Relaxed structures: PdSnSeS2

In PdSnSeS2, every Pd atom was replaced by Ni, Cu or Pt. Each began in the structure of PdSnSeS2, and the atoms and the lattice relaxed within its symmetry.

PdSnSeS2 (C2/m), relaxed in rev-vdW-DF2 (CP2K):
{"group": "C2/m", "cell": {"a": 14.972, "b": 3.692, "c": 9.515, "beta": 109.23}, "sites": [["Pd", "4i", 0.1253, 0, 0.4832], ["S", "4i", 0.1343, 0, 0.9941], ["S", "4i", 0.179, 0.5, 0.6485], ["Se", "4i", 0.1005, 0.5, 0.2988], ["Sn", "4i", 0.0839, 0.5, 0.8175]]}

NiSnSeS2 (C2/m), relaxed in rVV10 (our DFT code):
{"group": "C2/m", "cell": {"a": 15.237, "b": 3.557, "c": 9.643, "beta": 113.89}, "sites": [["Ni", "4i", 0.1301, 0, 0.4975], ["S", "4i", 0.132, 0, 0.0018], ["S", "4i", 0.1651, 0.5, 0.653], ["Se", "4i", 0.118, 0.5, 0.327], ["Sn", "4i", 0.072, 0.5, 0.8152]]}

CuSnSeS2 (C2/m), relaxed in rVV10 (our DFT code):
{"group": "C2/m", "cell": {"a": 13.184, "b": 3.694, "c": 9.814, "beta": 94.38}, "sites": [["Cu", "4i", 0.1476, 0, 0.4055], ["S", "4i", 0.1379, 0, 0.9271], ["S", "4i", 0.147, 0.5, 0.5563], ["Se", "4i", 0.1279, 0.5, 0.235], ["Sn", "4i", 0.071, 0.5, 0.7819]]}

PtSnSeS2 (C2/m), relaxed in r2SCAN+rVV10 (our DFT code):
{"group": "C2/m", "cell": {"a": 15.098, "b": 3.64, "c": 9.597, "beta": 111.13}, "sites": [["Pt", "4i", 0.1272, 0, 0.4874], ["S", "4i", 0.1309, 0, 0.985], ["S", "4i", 0.1715, 0.5, 0.6523], ["Se", "4i", 0.1056, 0.5, 0.3077], ["Sn", "4i", 0.0768, 0.5, 0.8116]]}

PtSnSeS2 (C2/m), relaxed in rev-vdW-DF2 (CP2K):
{"group": "C2/m", "cell": {"a": 15.198, "b": 3.685, "c": 9.621, "beta": 111.78}, "sites": [["Pt", "4i", 0.1305, 0, 0.4908], ["S", "4i", 0.1323, 0, 0.9921], ["S", "4i", 0.174, 0.5, 0.6565], ["Se", "4i", 0.1107, 0.5, 0.3087], ["Sn", "4i", 0.0756, 0.5, 0.8145]]}

CuSnSeS2 (C2/m), held on the lattice of PdSnSeS2, relaxed in r2SCAN+rVV10 (our DFT code):
{"group": "C2/m", "cell": {"a": 14.868, "b": 3.644, "c": 9.53, "beta": 109.11}, "sites": [["Cu", "4i", 0.1173, 0, 0.4587], ["S", "4i", 0.1316, 0, 0.9856], ["S", "4i", 0.1385, 0.5, 0.6126], ["Se", "4i", 0.1098, 0.5, 0.2831], ["Sn", "4i", 0.0734, 0.5, 0.816]]}

CuSnSeS2 (C2/m), held on the lattice of PdSnSeS2, relaxed in rVV10 (our DFT code):
{"group": "C2/m", "cell": {"a": 15.044, "b": 3.713, "c": 9.503, "beta": 108.85}, "sites": [["Cu", "4i", 0.1197, 0, 0.4571], ["S", "4i", 0.1342, 0, 0.9966], ["S", "4i", 0.1439, 0.5, 0.6126], ["Se", "4i", 0.1077, 0.5, 0.2775], ["Sn", "4i", 0.0785, 0.5, 0.8219]]}
